Ti4MnPd3 (P4/mmm)

Ti4MnPd3 was built from Ti4MnCu3 (P4/mmm) by replacing Cu by Pd.

r2SCAN: meta-GGA DFT (our DFT code), gave the structure
HSE06: hybrid DFT (our DFT code), at the r2SCAN geometry
PBEsol: plane-wave DFT (VASP), relaxed for itself
MACE-MPA-0: machine-learned potential, relaxed for itself

Computing times, on virtual CPUs of a shared AMD EPYC server
Method | k-points | One run
r2SCAN (our DFT code) | 12×12×3 | 74 s on 1 CPU
r2SCAN (GPAW) | 12×12×3 | not given
PBEsol (VASP) | 12×12×3 | not given
r2SCAN+rVV10 (our DFT code) | 12×12×3 | 36 s on 1 CPU
HSE06 (our DFT code) | 10×10×3 | 72 s on 6 CPUs
RPA@PBEsol (VASP) | n/a | not given
MACE-MPA-0 | n/a | under 1 s on 1 CPU
PBEsol+DMFT (w2dynamics) | 12×12×2 | not given
One run is the wall time to compute the 8-atom cell from scratch, at fixed geometry with those k-points, plus any analysis of its bands, orbitals and charges, which differs between methods. The RPA's time for a cell covers about twenty starts of its program, on the primitive cell and several k-meshes, which count as one run. DMFT's k-points and times are for primitive cells, which can have fewer atoms, and one run covers its bands and all the iterations of its loop.

The properties listed below are for a state with no moment on Mn. The formation energy's elemental references include antiferromagnetic fcc Mn. HSE06 tends to make a metal's bands too wide and its moments too large, so a GGA is often nearer to measurement. The density of states is a broadened average over interpolated bands, and can be 20% or more from the value at the Fermi level itself.

data_Ti4MnPd3
_symmetry_space_group_name_H-M 'P4/mmm'
_symmetry_Int_Tables_number 123
_cell_length_a 2.915
_cell_length_b 2.915
_cell_length_c 13.974
_cell_angle_alpha 90
_cell_angle_beta 90
_cell_angle_gamma 90
loop_
_atom_site_label
_atom_site_fract_x
_atom_site_fract_y
_atom_site_fract_z
Ti1 0 0 0.1034
Ti2 0 0 0.3673
Mn1 0.5 0.5 0
Pd1 0.5 0.5 0.5
Pd2 0.5 0.5 0.2325

Method | Formation energy (eV/atom) | Volume per atom (Å³) | Bulk modulus (GPa) | Density of states at E_F (states/eV per atom)
r2SCAN | −0.460 | 14.84 | n/a | 1.04
HSE06 | n/a | n/a | n/a | 0.76
PBEsol | −0.520 | 14.48 | n/a | 1.04
MACE-MPA-0 | −0.508 | 15.05 | 152 | n/a

It has no band gap in r2SCAN, and the states at the Fermi level are mainly Ti d. It has none in HSE06 either. Dynamical mean-field theory (PBEsol+DMFT in w2dynamics; U = 6 eV and J = 0.76 eV on Mn d; U = 5.1 eV and J = 0.7 eV on Pd d; U = 3.7 eV and J = 0.57 eV on Ti d) describes the paramagnet at 600 K. Such results depend on U and J. The paramagnet is a Fermi liquid. It has a mass enhancement of 1.3 and no large unscreened d moment.

At 0 K, MACE-MPA-0 finds no imaginary vibration in a supercell of 32 atoms. The RPA's numerical error is about 5 meV per atom in a crystal with a clear gap and 15 in one without (40 in a magnetic metal), or at times three times that, so it doesn't resolve smaller differences. Its formation energies count from magnetic elements whose own energies can be 0.1 to 0.2 eV per atom off. In RPA@PBEsol (VASP), at the r2SCAN geometry and so with some strain energy, this crystal's formation energy from the elements is −0.507 eV/atom.